Relaxed structures: Li2NiTiS4

In Li2NiTiS4, every Ti atom was replaced by Zr or Hf. Each began in the structure of Li2NiTiS4, and the atoms and the lattice relaxed within its symmetry.

Li2NiZrS4 (P2/m), unstable to distortion according to a learned potential, relaxed in PBEsol (VASP):
{"group": "P2/m", "cell": {"a": 6.197, "b": 3.445, "c": 6.244, "beta": 98.17}, "sites": [["Li", "1d", 0.5, 0, 0], ["Li", "1h", 0.5, 0.5, 0.5], ["Ni", "1a", 0, 0, 0], ["S", "2m", 0.2763, 0, 0.6477], ["S", "2n", 0.1964, 0.5, 0.153], ["Zr", "1f", 0, 0.5, 0.5]]}

Li2NiHfS4 (P2/m), held on the lattice of Li2NiTiS4, relaxed in PBEsol (VASP):
{"group": "P2/m", "cell": {"a": 5.942, "b": 3.367, "c": 6.075, "beta": 93.46}, "sites": [["Hf", "1f", 0, 0.5, 0.5], ["Li", "1d", 0.5, 0, 0], ["Li", "1h", 0.5, 0.5, 0.5], ["Ni", "1a", 0, 0, 0], ["S", "2m", 0.2697, 0, 0.6542], ["S", "2n", 0.2107, 0.5, 0.1472]]}
